Crystal record: CoPt3Al6 (P3m1)

The starting structure is that of CoCu3Al6 (P3m1), with Cu replaced by Pt.

VASP relaxed the cell in PBEsol, with PBE PAW potentials (Al, Co, Pt), a 450 eV cutoff, Gaussian smearing of 0.1 eV. A copy was also relaxed with the machine-learned potential SevenNet-0.

Computing times, on virtual CPUs of a shared server
Method | k-points | One run
PBEsol (VASP) | 9×9×3 | 3.5 min on 1 CPU
LAK (VASP) | 9×9×3 | 10 min on 2 CPUs
SevenNet-0 | n/a | under 1 s on 1 CPU
One run is the wall time to compute the 10-atom cell from scratch, at fixed geometry with those k-points, plus any analysis of its bands, orbitals and charges, which differs between methods.

The density of states is a broadened average over interpolated bands, and can be 20% or more from the value at the Fermi level itself. The properties listed below are for a state with no moment on Co.

The crystal is trigonal (P3m1). Its primitive cell in POSCAR format:
CoPt3Al6
1.0
-2.0697 3.5848 0
-2.0697 -3.5848 0
0 0 10.2676
Al Co Pt
6 1 3
Direct
0 0 0.8078
0 0 0.3301
0.6667 0.3333 0.6707
0.6667 0.3333 0.1801
0.3333 0.6667 0.9963
0.3333 0.6667 0.5195
0 0 0.5747
0 0 0.0829
0.6667 0.3333 0.9147
0.6667 0.3333 0.4232

Property | PBEsol | SevenNet-0
Formation energy (eV/atom) | −0.859 | −0.875
Volume per atom (Å³) | 15.24 | 15.67
Bulk modulus (GPa) | n/a | 134
Density of states at E_F (states/eV per atom) | 0.31 | n/a

It has no band gap in PBEsol, and the states at the Fermi level are mainly Co d and Pt d.

At 0 K, SevenNet-0 finds no imaginary vibration in a supercell of 40 atoms.